Relaxed structures: Cu2MnSn

Films of Cu2MnSn with (100) faces were cut to different thicknesses. Each has the bulk's composition, and bare surfaces. Indices refer to the conventional cell of the ordered crystal (Ama2). On the hexagonal axes of the simpler crystal in which Mn and Cu aren't told apart, (100) is of the type {0001}. The in-plane lattice was held at the bulk's, and all atoms relaxed.

The (100) surface of Cu2MnSn (Ama2), 4.3 Å film, spin-polarized, not the ground state, relaxed in PBEsol (GPAW):
8
Lattice="5.4781 0 0 -2.6777 4.779 0 0 0 15.1316" pbc="T T F"
Sn 0.063 3.163 6.197
Mn 1.42 0.767 6.48
Cu 4.165 0.793 6.601
Cu 2.794 3.169 6.596
Cu -1.344 4.021 8.53
Cu 1.399 3.986 8.536
Mn -0.025 1.614 8.651
Sn 2.729 1.601 8.935

The (100) surface of Cu2MnSn (Ama2), 6.4 Å film, spin-polarized, not the ground state, relaxed in PBEsol (GPAW):
12
Lattice="5.4781 0 0 -2.6777 4.779 0 0 0 17.2632" pbc="T T F"
Sn 0.028 3.175 6.269
Mn 1.351 0.769 6.404
Cu 4.171 0.744 6.554
Cu 2.766 3.288 6.58
Mn 0.015 1.566 8.632
Sn 2.719 1.598 8.632
Cu -1.303 3.994 8.632
Cu 1.407 3.999 8.632
Cu 4.171 0.744 10.709
Cu 2.766 3.288 10.684
Mn 1.351 0.769 10.859
Sn 0.028 3.175 10.994

The (100) surface of Cu2MnSn (Ama2), 8.5 Å film, spin-polarized, not the ground state, relaxed in PBEsol (GPAW):
16
Lattice="5.4781 0 0 -2.6777 4.779 0 0 0 19.3949" pbc="T T F"
Sn 0.04 3.179 6.27
Mn 1.36 0.765 6.426
Cu 4.158 0.741 6.538
Cu 2.773 3.253 6.573
Mn 0.035 1.539 8.578
Cu -1.341 3.994 8.608
Cu 1.506 4.035 8.639
Sn 2.736 1.572 8.655
Sn 0.034 3.155 10.74
Mn 1.326 0.782 10.817
Cu 4.14 0.783 10.787
Cu 2.784 3.286 10.756
Cu 1.483 4.01 12.822
Cu -1.386 3.989 12.857
Mn 0.002 1.561 12.969
Sn 2.754 1.588 13.125
